Tetragonal Nb2ReZn from first principles

This crystal was built from Nb2MoZn (P4/mmm) by replacing Mo by Re.

The geometry is from r2SCAN (our DFT code, 500 eV cutoff) under symmetry constraints. Values from the hybrid HSE06 (our DFT code), PBEsol (our DFT code) and the machine-learned potential PET-OMat-S follow a separate relaxation.

Computing times, on virtual CPUs of a shared AMD EPYC server
Method | k-points | One run
r2SCAN (our DFT code) | 12×12×7 | 40 s on 1 CPU
r2SCAN (GPAW) | 12×12×7 | not given
PBEsol (our DFT code) | 12×12×7 | 21 s on 1 CPU
MS0 (VASP) | 12×12×7 | not given
r2SCAN+rVV10 (our DFT code) | 12×12×7 | 26 s on 1 CPU
HSE06 (our DFT code) | 10×10×6 | 37 s on 4 CPUs
HSEsol (our DFT code) | 10×10×6 | 34 s on 4 CPUs
PET-OMat-S | n/a | under 1 s on 1 CPU
One run is the wall time to compute the 4-atom cell from scratch, at fixed geometry with those k-points, plus any analysis of its bands, orbitals and charges, which differs between methods.

HSE06 tends to make a metal's bands too wide and its moments too large, so a GGA is often nearer to measurement. The density of states is a broadened average over interpolated bands, and can be 20% or more from the value at the Fermi level itself.

data_Nb2ReZn
_symmetry_space_group_name_H-M 'P4/mmm'
_symmetry_Int_Tables_number 123
_cell_length_a 3.232
_cell_length_b 3.232
_cell_length_c 6.184
_cell_angle_alpha 90
_cell_angle_beta 90
_cell_angle_gamma 90
loop_
_atom_site_label
_atom_site_fract_x
_atom_site_fract_y
_atom_site_fract_z
Zn1 0.5 0.5 0.5
Nb1 0 0 0.2461
Re1 0.5 0.5 0

At 0 K, r2SCAN finds no imaginary vibration at the zone centre.

Property | Method and value
Formation energy (eV/atom) | r2SCAN gives −0.134, HSE06 gives −0.154, PBEsol gives −0.082, PET-OMat-S gives −0.077
Volume per atom (Å³) | r2SCAN gives 16.15, HSE06 gives 16.14, PBEsol gives 15.84, PET-OMat-S gives 16.51
Bulk modulus (GPa) | HSE06 gives 198, PBEsol gives 206, PET-OMat-S gives 179
Density of states at E_F (states/eV per atom) | r2SCAN gives 0.64, HSE06 gives 0.54, PBEsol gives 0.68
Shear modulus (GPa) | HSE06 gives 75, PBEsol gives 71, PET-OMat-S gives 65
Debye temperature from elasticity (K) | HSE06 gives 341, PBEsol gives 331, PET-OMat-S gives 318

It has no band gap in r2SCAN, and the states at the Fermi level are mainly Nb d. It has none in HSE06 or HSEsol either. BLYP in the program VASP disagrees on the shear modulus, giving 45 GPa.